Relaxed structures: BeHg3STe3

In BeHg3STe3, every Be atom was replaced by Mg, Zn or Cd. Each began in the structure of BeHg3STe3, and the atoms and the lattice relaxed within its symmetry.

BeHg3STe3 (Pmm2), unstable to distortion according to a learned potential, relaxed in PBEsol (VASP):
{"group": "Pmm2", "cell": {"a": 4.238, "b": 8.77, "c": 6.106}, "sites": [["Be", "1a", 0, 0, 0.9689], ["Hg", "1b", 0, 0.5, 0.0177], ["Hg", "2h", 0.5, 0.212, 0.5198], ["S", "1c", 0.5, 0, 0.8112], ["Te", "1d", 0.5, 0.5, 0.7214], ["Te", "2g", 0, 0.2155, 0.2206]]}

ZnHg3STe3 (Pmm2), relaxed in r2SCAN (VASP):
{"group": "Pmm2", "cell": {"a": 4.405, "b": 8.988, "c": 6.258}, "sites": [["Hg", "1b", 0, 0.5, 0.0199], ["Hg", "2h", 0.5, 0.224, 0.5163], ["S", "1c", 0.5, 0, 0.7814], ["Te", "1d", 0.5, 0.5, 0.7374], ["Te", "2g", 0, 0.226, 0.234], ["Zn", "1a", 0, 0, 0.9606]]}

CdHg3STe3 (Pmm2), relaxed in r2SCAN (VASP):
{"group": "Pmm2", "cell": {"a": 4.53, "b": 9.075, "c": 6.386}, "sites": [["Cd", "1a", 0, 0, 0.9531], ["Hg", "1b", 0, 0.5, 0.02], ["Hg", "2h", 0.5, 0.2349, 0.5133], ["S", "1c", 0.5, 0, 0.7522], ["Te", "1d", 0.5, 0.5, 0.7517], ["Te", "2g", 0, 0.2357, 0.2482]]}
